Computed properties of LaCuHg2 (Cmcm)

LaCuHg2 was derived from LaAu3 (P63/mmc) by replacing 33.3% of the Au by Cu in an ordered pattern, then replacing Au by Hg.

We optimised the atoms and lattice with plane-wave r2SCAN in our DFT code, keeping the symmetry. For comparison we relaxed it with the hybrid HSE06 (our DFT code), PBEsol (our DFT code) and the machine-learned potential PET-MAD-S 1.6.

Computing times, on virtual CPUs of a shared AMD EPYC server
Method | k-points | One run
r2SCAN (our DFT code) | 7×7×9 | 93 s on 1 CPU
r2SCAN (VASP) | 7×7×9 | not given
PBEsol (our DFT code) | 7×7×9 | 56 s on 1 CPU
r2SCAN+SOC (our DFT code) | 7×7×9 | 91 s on 4 CPUs
HSE06 (our DFT code) | 7×7×9 | 42 s on 16 CPUs
HISS (our DFT code) | 7×7×9 | 49 s on 16 CPUs
PET-MAD-S 1.6 | n/a | under 1 s on 1 CPU
One run is the wall time to compute the 8-atom cell from scratch, at fixed geometry with those k-points, plus any analysis of its bands, orbitals and charges, which differs between methods.

HSE06 tends to make a metal's bands too wide and its moments too large, so a GGA is often nearer to measurement. The density of states is a broadened average over interpolated bands, and can be 20% or more from the value at the Fermi level itself.

Property | Method and value
Formation energy (eV/atom) | r2SCAN gives −0.314, HSE06 gives −0.357, PBEsol gives −0.315, PET-MAD-S 1.6 gives −0.291
Volume per atom (Å³) | r2SCAN gives 23.55, HSE06 gives 23.85, PBEsol gives 22.57, PET-MAD-S 1.6 gives 23.45
Bulk modulus (GPa) | PET-MAD-S 1.6 gives 65
Density of states within 0.4 eV of E_F (states/eV per atom) | r2SCAN gives 0.62, HSE06 gives 0.54, PBEsol gives 0.64

It has no band gap in r2SCAN, and the states at the Fermi level are mainly La d and Hg p. It has none in HSE06 or HISS either.

At 0 K, PET-MAD-S 1.6 finds no imaginary vibration in a supercell of 64 atoms.

The crystal is orthorhombic (Cmcm). Its primitive cell in extended XYZ format, in Å:
8
Lattice="6.9945 -0.2491 0 -3.713 5.9329 0 0 0 4.6435" pbc="T T T"
La -0.41 4.026 1.161
La 3.691 1.658 3.483
Hg 3.32 3.871 1.161
Hg -0.039 1.813 3.483
Hg 1.589 0.873 1.161
Hg 1.692 4.811 3.483
Cu -2.426 5.19 3.483
Cu 5.708 0.494 1.161